Magnetic moments of SrMn2F8 (I422)

The starting structure is that of CaCu2F8 (I422), with Cu replaced by Mn, and Ca replaced by Sr.

Method
VASP relaxed the atoms and the lattice in PBE+U, with PBE PAW potentials (F, Mn_pv, Sr_sv), a 520 eV cutoff, Gaussian smearing of 0.05 eV, U = 3.9 eV on Mn d and 6×6×6 k-points along the computed cell's own vectors. r2SCAN was run once at that geometry, with no U, from the same starting spins. The spins are collinear and spin–orbit coupling is left out, so no moment has an orbital part. An atom's moment is the part within a sphere round it, so the atoms' moments needn't add up to the cell's. In a test, such moments on V to Ni lay typically 0.2 to 0.4 μB from measured ordered moments. In a test, a search of spin orders like the one below ended with antiparallel spins for three in four known antiferromagnets, and with parallel ones for seven in eight ferromagnets.

Computing times, on virtual CPUs of a shared Intel Xeon server
Method | k-points | Work | Runs | Total CPU time
PBE+U (VASP) | 6×6×6 | 1 cell of 11 atoms, relaxed | 7 | 1.9 h
r2SCAN (VASP) | 6×6×6 | 1 cell of 11 atoms, fixed geometry | 1 | 56 min
A total includes any relaxation, mostly from another method's geometry, and further runs for band edges, spin states, other properties or references, whose cells and meshes can differ.

A machine-learned potential finds that the relaxed structure, once disturbed, distorts and gains about 34 meV per atom or more. The PBE+U formation energy is against the pure elements, each relaxed by the same method but with no U on Mn. It includes the fitted corrections of Wang et al. (2021) that the Materials Project uses: −0.462 eV for each F and −1.668 eV for each Mn. In a test on known compounds, such values lay typically 0.05 eV per atom from measured enthalpies, and over 0.18 in one case of ten. It doesn't show whether the crystal is stable against other compounds.

Results
Net spin moment of the 11-atom cell: PBE+U gives 0.00 μB, r2SCAN gives 0.00 μB
Formation energy: PBE+U gives −3.144 eV/atom
Volume: PBE+U gives 15.68 Å³ per atom

In PBE+U the state given has antiparallel spins that cancel, and a gap at the computed k-points. Its spins started with sizes of 5 μB on Mn. The crystal was first relaxed from a start with parallel spins, and two other patterns of signs were then tried at that geometry. The lower lay 9 meV per atom of Mn below the first state, so it was relaxed in its turn and is the one given. The first had parallel spins, with a net moment of 8.00 μB for this cell. So small a difference leaves the true order open. The relaxation kept the symmetry of the atoms and their starting spins. Any distortions of under 0.02 Å were then averaged out.

Structure
The crystal is tetragonal (I422). Its 11-atom cell in fractional coordinates:
a, b, c = 6.92, 6.92, 6.92 Å; α, β, γ = 133.3°, 133.3°, 68.18°
F 0.6954 0.1787 0.152
F 0.4566 0.9733 0.152
F 0.8213 0.3046 0.848
F 0.3046 0.4566 0.4833
F 0.0267 0.5434 0.848
F 0.5434 0.6954 0.5167
F 0.1787 0.0267 0.4833
F 0.9733 0.8213 0.5167
Mn 0.75 0.25 0.5
Mn 0.25 0.75 0.5
Sr 0 0 0

Spin moments in μB, in the same order of atoms:
PBE+U: −0.01 −0.01 −0.01 0.01 −0.01 0.01 0.01 0.01 3.84 −3.84 0.00
r2SCAN: 0.01 0.01 0.01 −0.01 0.01 −0.01 −0.01 −0.01 3.75 −3.75 0.00